Relaxed structures: SbOBr

In SbOBr, every Sb atom was replaced by P or As. Each began in the structure of SbOBr, and the atoms and the lattice relaxed within its symmetry.

SbOBr (P4/nmm), relaxed in r2SCAN+D3(BJ) (VASP):
{"group": "P4/nmm", "origin": 2, "cell": {"a": 3.794, "c": 8.226}, "sites": [["Br", "2c", 0.25, 0.25, 0.3353], ["O", "2a", 0.25, 0.75, 0], ["Sb", "2c", 0.25, 0.25, 0.8532]]}

SbOBr (P4/nmm), relaxed in HSE06+D3(BJ) (VASP):
{"group": "P4/nmm", "origin": 2, "cell": {"a": 3.763, "c": 7.995}, "sites": [["Br", "2c", 0.25, 0.25, 0.3402], ["O", "2a", 0.25, 0.75, 0], ["Sb", "2c", 0.25, 0.25, 0.8494]]}

SbOBr (P4/nmm), relaxed in vdW-DF-cx (SIESTA):
{"group": "P4/nmm", "origin": 2, "cell": {"a": 3.854, "c": 8.008}, "sites": [["Br", "2c", 0.25, 0.25, 0.3441], ["O", "2a", 0.25, 0.75, 0], ["Sb", "2c", 0.25, 0.25, 0.8458]]}

POBr (P4/nmm), unstable to distortion according to a learned potential, relaxed in rev-vdW-DF2 (VASP):
{"group": "P4/nmm", "origin": 2, "cell": {"a": 3.458, "c": 8.148}, "sites": [["Br", "2c", 0.25, 0.25, 0.3208], ["O", "2a", 0.25, 0.75, 0], ["P", "2c", 0.25, 0.25, 0.8709]]}

POBr (P4/nmm), unstable to distortion according to a learned potential, relaxed in HSE06+D3(BJ) (VASP):
{"group": "P4/nmm", "origin": 2, "cell": {"a": 3.383, "c": 8.048}, "sites": [["Br", "2c", 0.25, 0.25, 0.318], ["O", "2a", 0.25, 0.75, 0], ["P", "2c", 0.25, 0.25, 0.8721]]}

POBr (P4/nmm), unstable to distortion according to a learned potential, relaxed in vdW-DF-cx (SIESTA):
{"group": "P4/nmm", "origin": 2, "cell": {"a": 3.458, "c": 8.065}, "sites": [["Br", "2c", 0.25, 0.25, 0.3224], ["O", "2a", 0.25, 0.75, 0], ["P", "2c", 0.25, 0.25, 0.8684]]}

AsOBr (P4/nmm), unstable to distortion according to a learned potential, relaxed in rev-vdW-DF2 (VASP):
{"group": "P4/nmm", "origin": 2, "cell": {"a": 3.599, "c": 8.227}, "sites": [["As", "2c", 0.25, 0.25, 0.8633], ["Br", "2c", 0.25, 0.25, 0.3267], ["O", "2a", 0.25, 0.75, 0]]}

AsOBr (P4/nmm), unstable to distortion according to a learned potential, relaxed in HSE06+D3(BJ) (VASP):
{"group": "P4/nmm", "origin": 2, "cell": {"a": 3.527, "c": 8.1}, "sites": [["As", "2c", 0.25, 0.25, 0.8638], ["Br", "2c", 0.25, 0.25, 0.3255], ["O", "2a", 0.25, 0.75, 0]]}

AsOBr (P4/nmm), unstable to distortion according to a learned potential, relaxed in vdW-DF-cx (SIESTA):
{"group": "P4/nmm", "origin": 2, "cell": {"a": 3.615, "c": 8.104}, "sites": [["As", "2c", 0.25, 0.25, 0.8597], ["Br", "2c", 0.25, 0.25, 0.3303], ["O", "2a", 0.25, 0.75, 0]]}

AsOBr (P4/nmm), held on the lattice of SbOBr, relaxed in r2SCAN+D3(BJ) (VASP):
{"group": "P4/nmm", "origin": 2, "cell": {"a": 3.794, "c": 8.224}, "sites": [["As", "2c", 0.25, 0.25, 0.874], ["Br", "2c", 0.25, 0.25, 0.3123], ["O", "2a", 0.25, 0.75, 0]]}

AsOBr (P4/nmm), held on the lattice of SbOBr, relaxed in rev-vdW-DF2 (VASP):
{"group": "P4/nmm", "origin": 2, "cell": {"a": 3.825, "c": 8.215}, "sites": [["As", "2c", 0.25, 0.25, 0.8722], ["Br", "2c", 0.25, 0.25, 0.3148], ["O", "2a", 0.25, 0.75, 0]]}

AsOBr (P4/nmm), held on the lattice of SbOBr, relaxed in HSE06+D3(BJ) (VASP):
{"group": "P4/nmm", "origin": 2, "cell": {"a": 3.763, "c": 7.995}, "sites": [["As", "2c", 0.25, 0.25, 0.8719], ["Br", "2c", 0.25, 0.25, 0.316], ["O", "2a", 0.25, 0.75, 0]]}

AsOBr (P4/nmm), held on the lattice of SbOBr, relaxed in vdW-DF-cx (SIESTA):
{"group": "P4/nmm", "origin": 2, "cell": {"a": 3.854, "c": 8.008}, "sites": [["As", "2c", 0.25, 0.25, 0.8678], ["Br", "2c", 0.25, 0.25, 0.3193], ["O", "2a", 0.25, 0.75, 0]]}
